Relaxed structures: Ti3AlC

In Ti3AlC, every C atom was replaced by B or Ge. Each began in the structure of Ti3AlC, and the atoms and the lattice relaxed within its symmetry.

Ti3AlC (Pm-3m), relaxed in TPSS (VASP):
{"group": "Pm-3m", "cell": {"a": 4.166}, "sites": [["Al", "1a", 0, 0, 0], ["C", "1b", 0.5, 0.5, 0.5], ["Ti", "3c", 0, 0.5, 0.5]]}

Ti3AlB (Pm-3m), relaxed in PBEsol (VASP):
{"group": "Pm-3m", "cell": {"a": 4.231}, "sites": [["Al", "1a", 0, 0, 0], ["B", "1b", 0.5, 0.5, 0.5], ["Ti", "3c", 0, 0.5, 0.5]]}

Ti3AlB (Pm-3m), relaxed in TPSS (VASP):
{"group": "Pm-3m", "cell": {"a": 4.25}, "sites": [["Al", "1a", 0, 0, 0], ["B", "1b", 0.5, 0.5, 0.5], ["Ti", "3c", 0, 0.5, 0.5]]}

Ti3AlGe (Pm-3m), unstable to distortion according to a learned potential, relaxed in PBE (GPAW):
{"group": "Pm-3m", "cell": {"a": 4.674}, "sites": [["Al", "1a", 0, 0, 0], ["Ge", "1b", 0.5, 0.5, 0.5], ["Ti", "3c", 0, 0.5, 0.5]]}

Ti3AlGe (Pm-3m), unstable to distortion according to a learned potential, relaxed in TPSS (VASP):
{"group": "Pm-3m", "cell": {"a": 4.637}, "sites": [["Al", "1a", 0, 0, 0], ["Ge", "1b", 0.5, 0.5, 0.5], ["Ti", "3c", 0, 0.5, 0.5]]}

Ti3AlB (Pm-3m), held on the lattice of Ti3AlC, relaxed in PBEsol (VASP):
{"group": "Pm-3m", "cell": {"a": 4.141}, "sites": [["Al", "1a", 0, 0, 0], ["B", "1b", 0.5, 0.5, 0.5], ["Ti", "3c", 0, 0.5, 0.5]]}

Ti3AlB (Pm-3m), held on the lattice of Ti3AlC, relaxed in TPSS (VASP):
{"group": "Pm-3m", "cell": {"a": 4.167}, "sites": [["Al", "1a", 0, 0, 0], ["B", "1b", 0.5, 0.5, 0.5], ["Ti", "3c", 0, 0.5, 0.5]]}
